Trigonal Ga6Al2P5Sb3 from first principles

The starting structure is that of GaP (F-43m), with 3/8 of the P replaced by Sb and 1/4 of the Ga replaced by Al in one ordered arrangement.

r2SCAN: meta-GGA DFT (our DFT code), gave the structure
PBEsol: plane-wave DFT (our DFT code), relaxed for itself
PET-OMAD-S: machine-learned potential, relaxed for itself

Computing times, on virtual CPUs of a shared AMD EPYC server
Method | k-points | One run
r2SCAN (our DFT code) | 7×7×7 | 3.4 min on 2 CPUs
r2SCAN (VASP) | 7×7×7 | not given
PBEsol (our DFT code) | 7×7×7 | 1.9 min on 2 CPUs
r2SCAN+SOC (our DFT code) | 7×7×7 | 3.2 min on 6 CPUs
HSE06 (our DFT code) | 3×3×3 | 1.9 min on 2 CPUs
PET-OMAD-S | n/a | under 1 s on 1 CPU
One run is the wall time to compute the 16-atom cell from scratch, at fixed geometry with those k-points, plus any analysis of its bands, orbitals and charges, which differs between methods. Semilocal runs correct the energies, forces and stresses of HSE06 (our DFT code) for a coarse k-mesh, and a single run's time leaves them out.

The formation energy's elemental references include orthorhombic P. The hardness isn't simulated, but is estimated as 0.151 times the shear modulus, by Teter's empirical rule. In tests on known covalent crystals, that was typically within 20% of the measured hardness, and at times 50% off. It leaves out the hardening of real samples by alloying, dopants and other defects.

The crystal is trigonal, R3m (No. 160, hexagonal axes), with a = 4.042 Å, c = 79.578 Å. Its sites are Al 3a (0, 0, 0.6206), 3a (0, 0, 0.1243); P 3a (0, 0, 0.5909), 3a (0, 0, 0.2187), 3a (0, 0, 0.8466), 3a (0, 0, 0.0945), 3a (0, 0, 0.3430); Ga 3a (0, 0, 0.0006), 3a (0, 0, 0.2485), 3a (0, 0, 0.8763), 3a (0, 0, 0.5042), 3a (0, 0, 0.7521), 3a (0, 0, 0.3725); Sb 3a (0, 0, 0.9674), 3a (0, 0, 0.4710), 3a (0, 0, 0.7189).

At 0 K, PBEsol finds no imaginary vibration at the zone centre.

Method | Formation energy (eV/atom) | Bulk modulus (GPa) | Vickers hardness estimate (GPa) | Shear modulus (GPa)
r2SCAN | −0.343 | n/a | n/a | n/a
PBEsol | −0.227 | 67 | 5.9 | 39
PET-OMAD-S | −0.234 | 65 | 5.1 | 34